Crystal record: NaTl3 (Pm-3m)

This crystal was modelled from CaPb3 (Pm-3m) by replacing Ca by Na, then replacing Pb by Tl.

How was it computed?
We optimised the atoms and lattice with plane-wave PBEsol in VASP, keeping the symmetry. For comparison we relaxed it with the machine-learned potential MACE-MPA-0.

Computing times, on virtual CPUs of a shared server
Method | k-points | One run
PBEsol (VASP) | 8×8×8 | 26 s on 1 CPU
MACE-MPA-0 | n/a | under 1 s on 1 CPU
One run is the wall time to compute the 4-atom cell from scratch, at fixed geometry with those k-points, plus any analysis of its bands, orbitals and charges, which differs between methods.

A machine-learned potential finds that this structure, once disturbed, distorts and gains at least 6 meV per atom. The density of states is a broadened average over interpolated bands, and can be 20% or more from the value at the Fermi level itself. The Fermi velocity is from interpolated bands, which at times puts it 10 to 20% too low.

What does the calculation predict?
Formation energy (eV/atom): PBEsol gives −0.083, MACE-MPA-0 gives −0.081
Volume per atom (Å³): PBEsol gives 27.05, MACE-MPA-0 gives 29.48
Bulk modulus (GPa): PBEsol gives 30, MACE-MPA-0 gives 21
Density of states at E_F (states/eV per atom): PBEsol gives 0.51
Shear modulus (GPa): PBEsol gives 9, MACE-MPA-0 gives 5
Debye temperature from elasticity (K): PBEsol gives 107, MACE-MPA-0 gives 84
Highest phonon at Γ (cm⁻¹): PBEsol gives 142, MACE-MPA-0 gives 125
Mean Fermi velocity (10⁵ m/s): PBEsol gives 10.4

It has no band gap in PBEsol, and the states at the Fermi level are mainly Tl p.

What is known of its stability?
At 0 K, PBEsol finds no imaginary vibration at the zone centre.

Where are the atoms?
The crystal is cubic (Pm-3m). Its primitive cell in JSON:
{"lattice_angstrom": [[4.7651, 0.0, 0.0], [0.0, 4.7651, 0.0], [0.0, 0.0, 4.7651]], "species": ["Na", "Tl", "Tl", "Tl"], "fractional": [[0.0, 0.0, 0.0], [0.0, 0.5, 0.5], [0.5, 0.5, 0.0], [0.5, 0.0, 0.5]]}